Relaxed structures: Ag2H2F5

Films of Ag2H2F5 with (010) faces were cut to different thicknesses. Each has the bulk's composition, and bare surfaces. Indices refer to the conventional cell of the ordered crystal (Immm). The in-plane lattice was held at the bulk's, and all atoms relaxed.

Ag2H2F5 (Immm), relaxed in PBEsol:
{"group": "Immm", "cell": {"a": 3.532, "b": 4.786, "c": 13.891}, "sites": [["Ag", "4i", 0, 0, 0.1059], ["F", "2b", 0, 0.5, 0.5], ["F", "4j", 0, 0.5, 0.1294], ["F", "4j", 0, 0.5, 0.2963], ["H", "4j", 0, 0.5, 0.2054]]}

The (010) surface of Ag2H2F5 (Immm), 4.8 Å film, relaxed in r2SCAN:
18
Lattice="14.0002 0 0 0 3.4809 0 0 0 15.4096" pbc="T T F"
F 4.265 0 6.011
F 9.735 0 6.011
H 2.854 0 6.356
F 7 0 6.425
H 11.146 0 6.356
Ag 5.504 1.74 6.401
Ag 8.496 1.74 6.401
F 1.929 0 6.646
F 12.072 0 6.646
F 5.071 1.74 8.764
F 8.929 1.74 8.764
Ag 1.496 0 9.008
Ag 12.504 0 9.008
F 0 1.74 8.985
H 4.146 1.74 9.053
H 9.854 1.74 9.053
F 2.735 1.74 9.399
F 11.265 1.74 9.399

The (010) surface of Ag2H2F5 (Immm), 4.8 Å film, relaxed in PBEsol:
18
Lattice="13.8909 0 0 0 3.5323 0 0 0 15.4096" pbc="T T F"
F 4.29 0 6.028
F 9.601 0 6.028
H 2.92 0 6.348
H 10.97 0 6.348
F 6.945 0 6.539
Ag 5.478 1.766 6.475
Ag 8.413 1.766 6.475
F 1.965 0 6.615
F 11.926 0 6.615
F 4.981 1.766 8.795
F 8.91 1.766 8.795
Ag 1.467 0 8.935
Ag 12.424 0 8.935
F 0 1.766 8.871
H 4.025 1.766 9.062
H 9.866 1.766 9.062
F 2.656 1.766 9.382
F 11.235 1.766 9.382

The (010) surface of Ag2H2F5 (Immm), 7.2 Å film, relaxed in r2SCAN:
27
Lattice="14.0002 0 0 0 3.4809 0 0 0 17.8191" pbc="T T F"
F 4.219 0 6.192
F 9.781 0 6.192
H 2.778 0 6.389
F 7 0 6.4
H 11.222 0 6.389
Ag 5.499 1.74 6.431
Ag 8.501 1.74 6.431
F 1.825 0 6.575
F 12.175 0 6.575
Ag 1.506 0 8.91
Ag 12.494 0 8.91
F 0 1.74 8.91
F 2.893 1.74 8.91
H 4.203 1.74 8.91
F 5.219 1.74 8.91
F 8.782 1.74 8.91
H 9.797 1.74 8.91
F 11.107 1.74 8.91
F 1.825 0 11.244
F 12.175 0 11.244
H 2.778 0 11.43
F 7 0 11.419
H 11.222 0 11.43
Ag 5.499 1.74 11.388
Ag 8.501 1.74 11.388
F 4.219 0 11.627
F 9.781 0 11.627

The (010) surface of Ag2H2F5 (Immm), 7.2 Å film, relaxed in PBEsol:
27
Lattice="13.8909 0 0 0 3.5323 0 0 0 17.8191" pbc="T T F"
F 4.201 0 6.211
F 9.69 0 6.211
H 2.838 0 6.45
F 6.945 0 6.4
H 11.052 0 6.45
Ag 5.47 1.766 6.445
Ag 8.421 1.766 6.445
F 1.853 0 6.645
F 12.038 0 6.645
Ag 1.497 0 8.91
Ag 12.394 0 8.91
F 0 1.766 8.91
F 2.839 1.766 8.91
H 4.128 1.766 8.91
F 5.164 1.766 8.91
F 8.726 1.766 8.91
H 9.763 1.766 8.91
F 11.052 1.766 8.91
F 1.853 0 11.174
F 12.038 0 11.174
H 2.838 0 11.369
F 6.945 0 11.42
H 11.052 0 11.369
Ag 5.47 1.766 11.374
Ag 8.421 1.766 11.374
F 4.201 0 11.608
F 9.69 0 11.608

The (010) surface of Ag2H2F5 (Immm), 9.6 Å film, relaxed in r2SCAN:
36
Lattice="14.0002 0 0 0 3.4809 0 0 0 20.2287" pbc="T T F"
F 4.244 0 6.165
F 9.756 0 6.165
H 2.786 0 6.302
H 11.215 0 6.302
F 1.832 0 6.467
F 7 0 6.469
F 12.168 0 6.467
Ag 5.503 1.74 6.458
Ag 8.497 1.74 6.458
Ag 1.493 0 8.829
Ag 12.507 0 8.829
F 0 1.74 8.848
F 2.865 1.74 8.913
H 4.189 1.74 8.934
F 5.2 1.74 8.928
F 8.8 1.74 8.928
H 9.811 1.74 8.934
F 11.135 1.74 8.913
F 1.8 0 11.301
H 2.811 0 11.294
F 4.135 0 11.315
F 9.865 0 11.315
H 11.189 0 11.294
F 12.2 0 11.301
F 7 0 11.38
Ag 5.507 1.74 11.4
Ag 8.494 1.74 11.4
Ag 1.497 0 13.77
Ag 12.503 0 13.77
F 0 1.74 13.76
F 5.168 1.74 13.762
F 8.832 1.74 13.762
H 4.214 1.74 13.927
H 9.786 1.74 13.927
F 2.756 1.74 14.063
F 11.244 1.74 14.063

The (010) surface of Ag2H2F5 (Immm), 9.6 Å film, relaxed in PBEsol:
36
Lattice="13.8909 0 0 0 3.5323 0 0 0 20.2287" pbc="T T F"
F 4.24 0 6.236
F 9.651 0 6.236
H 2.854 0 6.402
H 11.037 0 6.402
Ag 5.476 1.766 6.545
Ag 8.415 1.766 6.545
F 1.869 0 6.565
F 6.945 0 6.569
F 12.022 0 6.565
Ag 1.476 0 8.851
Ag 12.415 0 8.851
F 0 1.766 8.861
F 2.832 1.766 8.932
F 11.059 1.766 8.932
H 4.099 1.766 8.978
F 5.149 1.766 8.994
F 8.742 1.766 8.994
H 9.792 1.766 8.978
F 1.796 0 11.235
F 12.095 0 11.235
H 2.847 0 11.25
F 4.114 0 11.297
F 9.777 0 11.297
H 11.044 0 11.25
F 6.945 0 11.368
Ag 5.469 1.766 11.377
Ag 8.422 1.766 11.377
Ag 1.47 0 13.684
Ag 12.421 0 13.684
F 0 1.766 13.66
F 5.076 1.766 13.663
F 8.815 1.766 13.663
H 4.091 1.766 13.826
H 9.8 1.766 13.826
F 2.706 1.766 13.993
F 11.185 1.766 13.993
